Computed properties of Sr3Mg3In8 (Immm)

The starting structure is a calculated one from the Alexandria database (agm003376807).

How was it computed?
We optimised the atoms and lattice with plane-wave r2SCAN in our DFT code, keeping the symmetry. For comparison we relaxed it with PBEsol (our DFT code), the machine-learned potential PET-OMat-S and the hybrid HSE06 (our DFT code).

Computing times, on virtual CPUs of a shared AMD EPYC server
Method | k-points | One run
r2SCAN (our DFT code) | 4×4×7 | 91 s on 2 CPUs
r2SCAN (VASP) | 4×4×7 | not given
PBEsol (our DFT code) | 4×4×7 | 87 s on 1 CPU
r2SCAN+SOC (our DFT code) | 4×4×7 | 97 s on 4 CPUs
mBEEF (VASP) | 4×4×7 | not given
HSE06 (our DFT code) | 4×4×7 | 90 s on 8 CPUs
PET-OMat-S | n/a | under 1 s on 1 CPU
One run is the wall time to compute the 14-atom cell from scratch, at fixed geometry with those k-points, plus any analysis of its bands, orbitals and charges, which differs between methods.

HSE06 tends to make a metal's bands too wide and its moments too large, so a GGA is often nearer to measurement. The density of states is a broadened average over interpolated bands, and can be 20% or more from the value at the Fermi level itself.

Where are the atoms?
The crystal is orthorhombic (Immm). Its primitive cell in POSCAR format:
Sr3Mg3In8
1.0
2.4438 -5.4226 7.2416
2.4438 5.4226 7.2416
-4.8876 0 0
Mg Sr In
3 3 8
Direct
0.5 0.5 0
0.3135 0.6865 0.5
0.6865 0.3135 0.5
0 0 0
0.296 0.296 0.296
0.704 0.704 0.704
0.8541 0.4268 0.1405
0.1459 0.5732 0.8595
0.4268 0.8541 0.1405
0.5732 0.1459 0.8595
0.9776 0.7086 0.3431
0.0224 0.2914 0.6569
0.7086 0.9776 0.3431
0.2914 0.0224 0.6569

What is known of its stability?
At 0 K, PBEsol finds no imaginary vibration at the zone centre.

What does the calculation predict?
Formation energy (eV/atom): r2SCAN gives −0.440, PBEsol gives −0.369, PET-OMat-S gives −0.345, HSE06 gives −0.385
Bulk modulus (GPa): PBEsol gives 41, PET-OMat-S gives 35
Density of states within 0.4 eV of E_F (states/eV per atom): r2SCAN gives 0.33, PBEsol gives 0.35, HSE06 gives 0.30
Shear modulus (GPa): PBEsol gives 23, PET-OMat-S gives 19